Relaxed structures: In4GaP3As2

Biaxial strain was applied to In4GaP3As2 in the (001) plane. Positive strain is tensile. Indices refer to the conventional cell of the ordered crystal (Imm2). The atoms and the rest of the lattice relaxed, so that the only stress is the imposed one.

In4GaP3As2 (Imm2), relaxed in PBEsol (VASP):
{"group": "Imm2", "cell": {"a": 4.147, "b": 20.817, "c": 5.858}, "sites": [["As", "4d", 0, 0.3014, 0.7595], ["Ga", "2a", 0, 0, 0.0015], ["In", "4d", 0, 0.1938, 0.9923], ["In", "4d", 0, 0.4068, 0.0045], ["P", "2b", 0, 0.5, 0.7201], ["P", "4d", 0, 0.0909, 0.758]]}

In4GaP3As2 (Imm2), -1% biaxial strain in the (001) plane, relaxed in HSE06 (VASP):
{"group": "Imm2", "cell": {"a": 4.122, "b": 20.699, "c": 5.934}, "sites": [["As", "4d", 0, 0.3014, 0.2414], ["Ga", "2a", 0, 0, 0.9989], ["In", "4d", 0, 0.1942, 0.0073], ["In", "4d", 0, 0.4064, 0.9957], ["P", "2b", 0, 0.5, 0.2783], ["P", "4d", 0, 0.0912, 0.242]]}

In4GaP3As2 (Imm2), -1% biaxial strain in the (001) plane, relaxed in PBEsol (VASP):
{"group": "Imm2", "cell": {"a": 4.106, "b": 20.609, "c": 5.92}, "sites": [["As", "4d", 0, 0.3014, 0.2407], ["Ga", "2a", 0, 0, 0.998], ["In", "4d", 0, 0.1938, 0.0079], ["In", "4d", 0, 0.4068, 0.9955], ["P", "2b", 0, 0.5, 0.2797], ["P", "4d", 0, 0.0908, 0.242]]}

In4GaP3As2 (Imm2), -1% biaxial strain in the (001) plane, relaxed in r2SCAN (VASP):
{"group": "Imm2", "cell": {"a": 4.119, "b": 20.687, "c": 5.942}, "sites": [["As", "4d", 0, 0.3014, 0.241], ["Ga", "2a", 0, 0, 0.9988], ["In", "4d", 0, 0.194, 0.0075], ["In", "4d", 0, 0.4066, 0.9958], ["P", "2b", 0, 0.5, 0.2795], ["P", "4d", 0, 0.0909, 0.2416]]}

In4GaP3As2 (Imm2), +1% biaxial strain in the (001) plane, relaxed in PBEsol (VASP):
{"group": "Imm2", "cell": {"a": 4.189, "b": 21.025, "c": 5.794}, "sites": [["As", "4d", 0, 0.3014, 0.2401], ["Ga", "2a", 0, 0, 0.9992], ["In", "4d", 0, 0.1938, 0.0073], ["In", "4d", 0, 0.4068, 0.9957], ["P", "2b", 0, 0.5, 0.2803], ["P", "4d", 0, 0.091, 0.2422]]}

In4GaP3As2 (Imm2), +1% biaxial strain in the (001) plane, relaxed in r2SCAN (VASP):
{"group": "Imm2", "cell": {"a": 4.202, "b": 21.105, "c": 5.819}, "sites": [["As", "4d", 0, 0.3014, 0.2404], ["Ga", "2a", 0, 0, 0], ["In", "4d", 0, 0.194, 0.0068], ["In", "4d", 0, 0.4067, 0.9959], ["P", "2b", 0, 0.5, 0.28], ["P", "4d", 0, 0.0911, 0.2418]]}

In4GaP3As2 (Imm2), +2% biaxial strain in the (001) plane, relaxed in HSE06 (VASP):
{"group": "Imm2", "cell": {"a": 4.247, "b": 21.326, "c": 5.751}, "sites": [["As", "4d", 0, 0.3014, 0.2406], ["Ga", "2a", 0, 0, 0.0008], ["In", "4d", 0, 0.1942, 0.0063], ["In", "4d", 0, 0.4065, 0.996], ["P", "2b", 0, 0.5, 0.2788], ["P", "4d", 0, 0.0915, 0.2424]]}

In4GaP3As2 (Imm2), +2% biaxial strain in the (001) plane, relaxed in PBEsol (VASP):
{"group": "Imm2", "cell": {"a": 4.23, "b": 21.233, "c": 5.729}, "sites": [["As", "4d", 0, 0.3013, 0.2398], ["Ga", "2a", 0, 0, 0.9998], ["In", "4d", 0, 0.1938, 0.0069], ["In", "4d", 0, 0.4068, 0.9958], ["P", "2b", 0, 0.5, 0.2808], ["P", "4d", 0, 0.091, 0.2423]]}

In4GaP3As2 (Imm2), +2% biaxial strain in the (001) plane, relaxed in r2SCAN (VASP):
{"group": "Imm2", "cell": {"a": 4.244, "b": 21.314, "c": 5.756}, "sites": [["As", "4d", 0, 0.3014, 0.24], ["Ga", "2a", 0, 0, 0.0006], ["In", "4d", 0, 0.194, 0.0065], ["In", "4d", 0, 0.4067, 0.996], ["P", "2b", 0, 0.5, 0.2803], ["P", "4d", 0, 0.0911, 0.242]]}

In4GaP3As2 (Imm2), +2% biaxial strain in the (001) plane, other dimensions held, relaxed in HSE06 (VASP):
{"group": "Imm2", "cell": {"a": 4.247, "b": 21.326, "c": 5.892}, "sites": [["As", "4d", 0, 0.3014, 0.2412], ["Ga", "2a", 0, 0, 0.0012], ["In", "4d", 0, 0.1942, 0.006], ["In", "4d", 0, 0.4065, 0.9959], ["P", "2b", 0, 0.5, 0.278], ["P", "4d", 0, 0.0916, 0.2423]]}

In4GaP3As2 (Imm2), +2% biaxial strain in the (001) plane, other dimensions held, relaxed in PBEsol (VASP):
{"group": "Imm2", "cell": {"a": 4.23, "b": 21.233, "c": 5.858}, "sites": [["As", "4d", 0, 0.3014, 0.7595], ["Ga", "2a", 0, 0, 0.9998], ["In", "4d", 0, 0.1939, 0.9932], ["In", "4d", 0, 0.4068, 0.0043], ["P", "2b", 0, 0.5, 0.7204], ["P", "4d", 0, 0.0911, 0.7579]]}

In4GaP3As2 (Imm2), +2% biaxial strain in the (001) plane, other dimensions held, relaxed in r2SCAN (VASP):
{"group": "Imm2", "cell": {"a": 4.244, "b": 21.314, "c": 5.881}, "sites": [["As", "4d", 0, 0.3014, 0.2407], ["Ga", "2a", 0, 0, 0.0012], ["In", "4d", 0, 0.1941, 0.0061], ["In", "4d", 0, 0.4066, 0.996], ["P", "2b", 0, 0.5, 0.2794], ["P", "4d", 0, 0.0912, 0.2418]]}
